Relaxed structures: In2B2P3As

Biaxial strain was applied to In2B2P3As in the (100) plane. Positive strain is tensile. Indices refer to the conventional cell of the ordered crystal (Pmm2). On the tetragonal axes of the simpler crystal in which P and As aren't told apart, (100) is of the type {100}. The atoms and the rest of the lattice relaxed, so that the only stress is the imposed one.

In2B2P3As (Pmm2), -1.5% biaxial strain in the (100) plane, relaxed in PBEsol (VASP):
{"group": "Pmm2", "cell": {"a": 3.607, "b": 7.15, "c": 5.515}, "sites": [["As", "1b", 0, 0.5, 0.8092], ["B", "2g", 0, 0.2387, 0.005], ["In", "1c", 0.5, 0, 0.5064], ["In", "1d", 0.5, 0.5, 0.4853], ["P", "1a", 0, 0, 0.8125], ["P", "2h", 0.5, 0.244, 0.1883]]}

In2B2P3As (Pmm2), -0.75% biaxial strain in the (100) plane, relaxed in PBEsol (VASP):
{"group": "Pmm2", "cell": {"a": 3.586, "b": 7.204, "c": 5.557}, "sites": [["As", "1b", 0, 0.5, 0.8098], ["B", "2g", 0, 0.2384, 0.0048], ["In", "1c", 0.5, 0, 0.5052], ["In", "1d", 0.5, 0.5, 0.484], ["P", "1a", 0, 0, 0.8132], ["P", "2h", 0.5, 0.2441, 0.1891]]}

In2B2P3As (Pmm2), +0.75% biaxial strain in the (100) plane, relaxed in PBEsol (VASP):
{"group": "Pmm2", "cell": {"a": 3.54, "b": 7.313, "c": 5.641}, "sites": [["As", "1b", 0, 0.5, 0.8117], ["B", "2g", 0, 0.2369, 0.0049], ["In", "1c", 0.5, 0, 0.5028], ["In", "1d", 0.5, 0.5, 0.4803], ["P", "1a", 0, 0, 0.8148], ["P", "2h", 0.5, 0.2438, 0.1903]]}

In2B2P3As (Pmm2), +1.5% biaxial strain in the (100) plane, relaxed in PBEsol (VASP):
{"group": "Pmm2", "cell": {"a": 3.506, "b": 7.368, "c": 5.683}, "sites": [["As", "1b", 0, 0.5, 0.8136], ["B", "2g", 0, 0.235, 0.0054], ["In", "1c", 0.5, 0, 0.5017], ["In", "1d", 0.5, 0.5, 0.4767], ["P", "1a", 0, 0, 0.8161], ["P", "2h", 0.5, 0.243, 0.1905]]}

In2B2P3As (Pmm2), +1.5% biaxial strain in the (100) plane, other dimensions held, relaxed in PBEsol (VASP):
{"group": "Pmm2", "cell": {"a": 3.566, "b": 7.368, "c": 5.683}, "sites": [["As", "1b", 0, 0.5, 0.8108], ["B", "2g", 0, 0.2365, 0.005], ["In", "1c", 0.5, 0, 0.503], ["In", "1d", 0.5, 0.5, 0.4802], ["P", "1a", 0, 0, 0.8146], ["P", "2h", 0.5, 0.2438, 0.1907]]}
